Relaxed structures: LaNiZnAl

In LaNiZnAl, every Al atom was replaced by Si, Ga or Ge. Each began in the structure of LaNiZnAl, and the atoms and the lattice relaxed within its symmetry.

LaNiZnAl (R3m), relaxed in PBEsol (our DFT code):
{"group": "R3m", "cell": {"a": 4.268, "c": 14.759}, "sites": [["Al", "3a", 0, 0, 0.482], ["La", "3a", 0, 0, 0.9991], ["Ni", "3a", 0, 0, 0.8136], ["Zn", "3a", 0, 0, 0.2021]]}

LaNiZnAl (R3m), relaxed in LDA (GPAW):
{"group": "R3m", "cell": {"a": 4.217, "c": 14.653}, "sites": [["Al", "3a", 0, 0, 0.4822], ["La", "3a", 0, 0, 0.9991], ["Ni", "3a", 0, 0, 0.8138], ["Zn", "3a", 0, 0, 0.2018]]}

LaNiZnAl (R3m), relaxed in r2SCAN+rVV10 (our DFT code):
{"group": "R3m", "cell": {"a": 4.266, "c": 15.08}, "sites": [["Al", "3a", 0, 0, 0.5177], ["La", "3a", 0, 0, 0.0008], ["Ni", "3a", 0, 0, 0.1853], ["Zn", "3a", 0, 0, 0.7994]]}

LaNiZnAl (R3m), relaxed in OFR2 (VASP):
{"group": "R3m", "cell": {"a": 4.257, "c": 14.952}, "sites": [["Al", "3a", 0, 0, 0.518], ["La", "3a", 0, 0, 0.0007], ["Ni", "3a", 0, 0, 0.1863], ["Zn", "3a", 0, 0, 0.7983]]}

LaNiZnAl (R3m), relaxed in HSE06 (our DFT code):
{"group": "R3m", "cell": {"a": 4.336, "c": 14.842}, "sites": [["Al", "3a", 0, 0, 0.4799], ["La", "3a", 0, 0, 0.9985], ["Ni", "3a", 0, 0, 0.8164], ["Zn", "3a", 0, 0, 0.2019]]}

LaNiZnAl (R3m), relaxed in HSE12+SOC (our DFT code):
{"group": "R3m", "cell": {"a": 4.352, "c": 14.674}, "sites": [["Al", "3a", 0, 0, 0.4787], ["La", "3a", 0, 0, 0.9986], ["Ni", "3a", 0, 0, 0.8168], ["Zn", "3a", 0, 0, 0.2026]]}

LaNiZnSi (R3m), relaxed in PBEsol (our DFT code):
{"group": "R3m", "cell": {"a": 4.037, "c": 15.639}, "sites": [["La", "3a", 0, 0, 0.996], ["Ni", "3a", 0, 0, 0.1894], ["Si", "3a", 0, 0, 0.524], ["Zn", "3a", 0, 0, 0.7939]]}

LaNiZnSi (R3m), relaxed in HSE06 (our DFT code):
{"group": "R3m", "cell": {"a": 4.071, "c": 15.896}, "sites": [["La", "3a", 0, 0, 0.0047], ["Ni", "3a", 0, 0, 0.8102], ["Si", "3a", 0, 0, 0.4762], ["Zn", "3a", 0, 0, 0.2056]]}

LaNiZnSi (R3m), relaxed in HSE12+SOC (our DFT code):
{"group": "R3m", "cell": {"a": 4.069, "c": 15.889}, "sites": [["La", "3a", 0, 0, 0.9954], ["Ni", "3a", 0, 0, 0.1898], ["Si", "3a", 0, 0, 0.5234], ["Zn", "3a", 0, 0, 0.7946]]}

LaNiZnGa (R3m), relaxed in PBEsol (our DFT code):
{"group": "R3m", "cell": {"a": 4.217, "c": 14.947}, "sites": [["Ga", "3a", 0, 0, 0.5227], ["La", "3a", 0, 0, 0.9981], ["Ni", "3a", 0, 0, 0.1864], ["Zn", "3a", 0, 0, 0.796]]}

LaNiZnGa (R3m), relaxed in LDA (GPAW):
{"group": "R3m", "cell": {"a": 4.175, "c": 14.776}, "sites": [["Ga", "3a", 0, 0, 0.4771], ["La", "3a", 0, 0, 0.0017], ["Ni", "3a", 0, 0, 0.8141], ["Zn", "3a", 0, 0, 0.2039]]}

LaNiZnGa (R3m), relaxed in HSE06 (our DFT code):
{"group": "R3m", "cell": {"a": 4.324, "c": 14.78}, "sites": [["Ga", "3a", 0, 0, 0.4746], ["La", "3a", 0, 0, 0.0008], ["Ni", "3a", 0, 0, 0.8178], ["Zn", "3a", 0, 0, 0.2036]]}

LaNiZnGa (R3m), relaxed in HSE12+SOC (our DFT code):
{"group": "R3m", "cell": {"a": 4.334, "c": 14.671}, "sites": [["Ga", "3a", 0, 0, 0.5257], ["La", "3a", 0, 0, 0.9994], ["Ni", "3a", 0, 0, 0.1817], ["Zn", "3a", 0, 0, 0.7964]]}

LaNiZnGe (R3m), relaxed in PBEsol (our DFT code):
{"group": "R3m", "cell": {"a": 4.121, "c": 15.599}, "sites": [["Ge", "3a", 0, 0, 0.4715], ["La", "3a", 0, 0, 0.0034], ["Ni", "3a", 0, 0, 0.8133], ["Zn", "3a", 0, 0, 0.2086]]}

LaNiZnGe (R3m), relaxed in r2SCAN+rVV10 (our DFT code):
{"group": "R3m", "cell": {"a": 4.121, "c": 15.853}, "sites": [["Ge", "3a", 0, 0, 0.472], ["La", "3a", 0, 0, 0.0034], ["Ni", "3a", 0, 0, 0.8131], ["Zn", "3a", 0, 0, 0.2082]]}

LaNiZnGe (R3m), relaxed in OFR2 (VASP):
{"group": "R3m", "cell": {"a": 4.115, "c": 15.734}, "sites": [["Ge", "3a", 0, 0, 0.5289], ["La", "3a", 0, 0, 0.9964], ["Ni", "3a", 0, 0, 0.1872], ["Zn", "3a", 0, 0, 0.7907]]}

LaNiZnGe (R3m), relaxed in HSE06 (our DFT code):
{"group": "R3m", "cell": {"a": 4.162, "c": 15.802}, "sites": [["Ge", "3a", 0, 0, 0.4739], ["La", "3a", 0, 0, 0.0039], ["Ni", "3a", 0, 0, 0.8112], ["Zn", "3a", 0, 0, 0.2078]]}

LaNiZnGe (R3m), relaxed in HSE12+SOC (our DFT code):
{"group": "R3m", "cell": {"a": 4.155, "c": 15.812}, "sites": [["Ge", "3a", 0, 0, 0.4745], ["La", "3a", 0, 0, 0.0039], ["Ni", "3a", 0, 0, 0.8108], ["Zn", "3a", 0, 0, 0.2076]]}

LaNiZnSi (R3m), held on the lattice of LaNiZnAl, relaxed in r2SCAN (our DFT code):
{"group": "R3m", "cell": {"a": 4.277, "c": 15.198}, "sites": [["La", "3a", 0, 0, 0.0015], ["Ni", "3a", 0, 0, 0.8126], ["Si", "3a", 0, 0, 0.4782], ["Zn", "3a", 0, 0, 0.2045]]}

LaNiZnSi (R3m), held on the lattice of LaNiZnAl, relaxed in PBEsol (our DFT code):
{"group": "R3m", "cell": {"a": 4.268, "c": 14.758}, "sites": [["La", "3a", 0, 0, 0.9988], ["Ni", "3a", 0, 0, 0.1888], ["Si", "3a", 0, 0, 0.5215], ["Zn", "3a", 0, 0, 0.7941]]}

LaNiZnSi (R3m), held on the lattice of LaNiZnAl, relaxed in HSE06 (our DFT code):
{"group": "R3m", "cell": {"a": 4.336, "c": 14.836}, "sites": [["La", "3a", 0, 0, 0.9993], ["Ni", "3a", 0, 0, 0.1885], ["Si", "3a", 0, 0, 0.521], ["Zn", "3a", 0, 0, 0.7944]]}

LaNiZnSi (R3m), held on the lattice of LaNiZnAl, relaxed in HSE12+SOC (our DFT code):
{"group": "R3m", "cell": {"a": 4.355, "c": 14.643}, "sites": [["La", "3a", 0, 0, 0.0001], ["Ni", "3a", 0, 0, 0.8113], ["Si", "3a", 0, 0, 0.4798], ["Zn", "3a", 0, 0, 0.2056]]}
